Relaxed structures: MoReTe4

Hydrostatic pressure was applied to MoReTe4. The atoms and the lattice relaxed at each pressure.

MoReTe4 (P-6m2), at 1.5 GPa, spin-polarized, relaxed in rVV10:
{"group": "P-6m2", "cell": {"a": 3.627, "c": 13.616}, "sites": [["Mo", "1e", "2/3", "1/3", 0], ["Re", "1d", "1/3", "2/3", 0.5], ["Te", "2h", "1/3", "2/3", 0.1327], ["Te", "2i", "2/3", "1/3", 0.3723]]}

MoReTe4 (P-6m2), at 6 GPa, relaxed in rVV10:
{"group": "P-6m2", "cell": {"a": 3.527, "c": 13.282}, "sites": [["Mo", "1e", "2/3", "1/3", 0], ["Re", "1d", "1/3", "2/3", 0.5], ["Te", "2h", "1/3", "2/3", 0.1375], ["Te", "2i", "2/3", "1/3", 0.3657]]}
